Orthorhombic Nb6Ta4MoTi from first principles

This crystal was derived from Nb6Mo5Al (Immm) by replacing Al by Ti, then replacing 80% of the Mo by Ta in an ordered pattern.

How was it computed?
The geometry is from r2SCAN (VASP, 450 eV cutoff) under symmetry constraints. Values from PBEsol (VASP) and the machine-learned potential MACE-MPA-0 follow a separate relaxation.

Computing times, on virtual CPUs of a shared AMD EPYC server
Method | k-points | One run
r2SCAN (VASP) | 7×7×7 | not given
r2SCAN (GPAW) | 7×7×7 | 24 min on 8 CPUs
PBEsol (VASP) | 7×7×7 | not given
MACE-MPA-0 | n/a | under 1 s on 1 CPU
One run is the wall time to compute the 12-atom cell from scratch, at fixed geometry with those k-points, plus any analysis of its bands, orbitals and charges, which differs between methods.

The density of states is a broadened average over interpolated bands, and can be 20% or more from the value at the Fermi level itself.

Where are the atoms?
data_Nb6Ta4MoTi
_symmetry_space_group_name_H-M 'Imm2'
_symmetry_Int_Tables_number 44
_cell_length_a 4.629
_cell_length_b 6.583
_cell_length_c 13.96
_cell_angle_alpha 90
_cell_angle_beta 90
_cell_angle_gamma 90
loop_
_atom_site_label
_atom_site_fract_x
_atom_site_fract_y
_atom_site_fract_z
Ti1 0 0 0.5005
Nb1 0 0.2445 0.9958
Nb2 0 0.2471 0.6708
Nb3 0 0.2583 0.3333
Ta1 0.5 0 0.004
Mo1 0 0 0.8328
Ta2 0 0 0.1673
Ta3 0 0.5 0.1605
Ta4 0.5 0 0.335

What is known of its stability?
At 0 K, MACE-MPA-0 finds no imaginary vibration in a supercell of 48 atoms.

What does the calculation predict?
Property | r2SCAN | PBEsol | MACE-MPA-0
Formation energy (eV/atom) | −0.009 | −0.012 | −0.012
Volume per atom (Å³) | 17.73 | 17.25 | 17.85
Bulk modulus (GPa) | n/a | n/a | 176
Density of states within 0.4 eV of E_F (states/eV per atom) | 1.26 | 1.31 | n/a

It has no band gap in r2SCAN, and the states at the Fermi level are mainly Nb d and Ta d.